Relaxed structures: Ti3Pd7

Films of Ti3Pd7 with (100) faces were cut to different thicknesses. Each has the bulk's composition, and bare surfaces. Indices refer to the conventional cell of the ordered crystal (C2/m). On the cubic axes of the simpler crystal in which Ti and Pd aren't told apart, (100) is of the type {110}. The in-plane lattice was held at the bulk's, and all atoms relaxed.

Ti3Pd7 (C2/m), relaxed in PBEsol:
{"group": "C2/m", "cell": {"a": 14.06, "b": 3.892, "c": 5.472, "beta": 102.43}, "sites": [["Pd", "2c", 0, 0, 0.5], ["Pd", "4i", 0.0965, 0.5, 0.8071], ["Pd", "4i", 0.1043, 0.5, 0.3137], ["Pd", "4i", 0.2013, 0, 0.1203], ["Ti", "2a", 0, 0, 0], ["Ti", "4i", 0.1936, 0, 0.6246]]}

The (100) surface of Ti3Pd7 (C2/m), 6.9 Å film, relaxed in r2SCAN:
10
Lattice="3.9188 0 0 0 5.5119 0 0 0 18.5258" pbc="T T F"
Pd 1.959 1.525 6.643
Ti 1.959 4.281 6.762
Pd 0 0.125 7.799
Pd 0 2.924 7.799
Ti 1.959 1.525 9.263
Pd 1.959 4.281 9.263
Pd 0 0.125 10.727
Pd 0 2.924 10.727
Ti 1.959 4.281 11.764
Pd 1.959 1.525 11.882

The (100) surface of Ti3Pd7 (C2/m), 6.9 Å film, relaxed in PBEsol:
10
Lattice="3.8917 0 0 0 5.4716 0 0 0 18.5258" pbc="T T F"
Pd 1.946 1.513 6.657
Ti 1.946 4.249 6.766
Pd 0 0.126 7.812
Pd 0 2.902 7.812
Ti 1.946 1.513 9.263
Pd 1.946 4.249 9.263
Pd 0 0.125 10.714
Pd 0 2.901 10.714
Ti 1.946 4.249 11.76
Pd 1.946 1.513 11.869

The (100) surface of Ti3Pd7 (C2/m), 13.7 Å film, relaxed in r2SCAN:
20
Lattice="3.9188 0 0 0 5.5119 0 0 0 25.3891" pbc="T T F"
Pd 1.959 1.549 6.616
Ti 1.959 4.319 6.753
Pd 0 2.97 7.739
Pd 0 0.163 7.783
Pd 1.959 4.31 9.23
Ti 1.959 1.535 9.253
Pd 0 2.892 10.556
Pd 0 0.13 10.666
Ti 1.959 4.172 11.948
Pd 1.959 1.476 12.015
Ti 0 0.402 13.441
Pd 0 3.098 13.374
Pd 1.959 4.443 14.723
Pd 1.959 1.681 14.833
Ti 0 3.039 16.136
Pd 0 0.264 16.159
Pd 1.959 1.604 17.65
Pd 1.959 4.41 17.606
Ti 0 0.255 18.636
Pd 0 3.024 18.773

The (100) surface of Ti3Pd7 (C2/m), 13.7 Å film, relaxed in PBEsol:
20
Lattice="3.8917 0 0 0 5.4716 0 0 0 25.3891" pbc="T T F"
Pd 1.946 1.544 6.65
Ti 1.946 4.284 6.777
Pd 0 0.163 7.814
Pd 0 2.945 7.786
Ti 1.946 1.531 9.273
Pd 1.946 4.285 9.253
Pd 0 2.886 10.581
Pd 0 0.144 10.674
Pd 1.946 1.477 12.014
Ti 1.946 4.155 11.953
Ti 0 0.385 13.436
Pd 0 3.063 13.375
Pd 1.946 4.397 14.716
Pd 1.946 1.654 14.808
Pd 0 0.255 16.136
Ti 0 3.01 16.116
Pd 1.946 1.595 17.603
Pd 1.946 4.378 17.575
Ti 0 0.256 18.612
Pd 0 2.997 18.739

The (100) surface of Ti3Pd7 (C2/m), 20.6 Å film, relaxed in r2SCAN:
30
Lattice="3.9188 0 0 0 5.5119 0 0 0 32.2523" pbc="T T F"
Pd 1.959 1.545 6.593
Ti 1.959 4.317 6.73
Pd 0 2.967 7.715
Pd 0 0.161 7.763
Ti 1.959 1.531 9.23
Pd 1.959 4.305 9.207
Pd 0 2.888 10.533
Pd 0 0.127 10.647
Ti 1.959 4.173 11.919
Pd 1.959 1.473 11.992
Pd 0 3.107 13.337
Ti 0 0.4 13.449
Pd 1.959 4.471 14.679
Pd 1.959 1.701 14.798
Pd 0 0.293 16.126
Ti 0 3.049 16.126
Pd 1.959 4.397 17.454
Pd 1.959 1.628 17.573
Ti 0 0.186 18.804
Pd 0 2.992 18.915
Ti 1.959 1.925 20.334
Pd 1.959 4.625 20.261
Pd 0 0.46 21.605
Pd 0 3.211 21.72
Pd 1.959 1.793 23.045
Ti 1.959 4.567 23.022
Pd 0 0.426 24.49
Pd 0 3.131 24.537
Ti 1.959 1.781 25.522
Pd 1.959 4.554 25.659

The (100) surface of Ti3Pd7 (C2/m), 20.6 Å film, relaxed in PBEsol:
30
Lattice="3.8917 0 0 0 5.4716 0 0 0 32.2523" pbc="T T F"
Pd 1.946 1.541 6.649
Ti 1.946 4.284 6.776
Pd 0 0.162 7.816
Pd 0 2.944 7.784
Ti 1.946 1.529 9.272
Pd 1.946 4.283 9.252
Pd 0 2.885 10.579
Pd 0 0.144 10.676
Ti 1.946 4.16 11.946
Pd 1.946 1.479 12.013
Pd 0 3.079 13.361
Ti 0 0.392 13.463
Pd 1.946 4.429 14.697
Pd 1.946 1.68 14.799
Pd 0 0.291 16.126
Ti 0 3.027 16.126
Pd 1.946 4.374 17.453
Pd 1.946 1.625 17.555
Ti 0 0.191 18.79
Pd 0 2.975 18.891
Pd 1.946 4.575 20.239
Ti 1.946 1.894 20.307
Pd 0 0.439 21.577
Pd 0 3.169 21.673
Pd 1.946 1.771 23.001
Ti 1.946 4.525 22.981
Pd 0 0.421 24.437
Pd 0 3.11 24.468
Ti 1.946 1.77 25.476
Pd 1.946 4.513 25.603
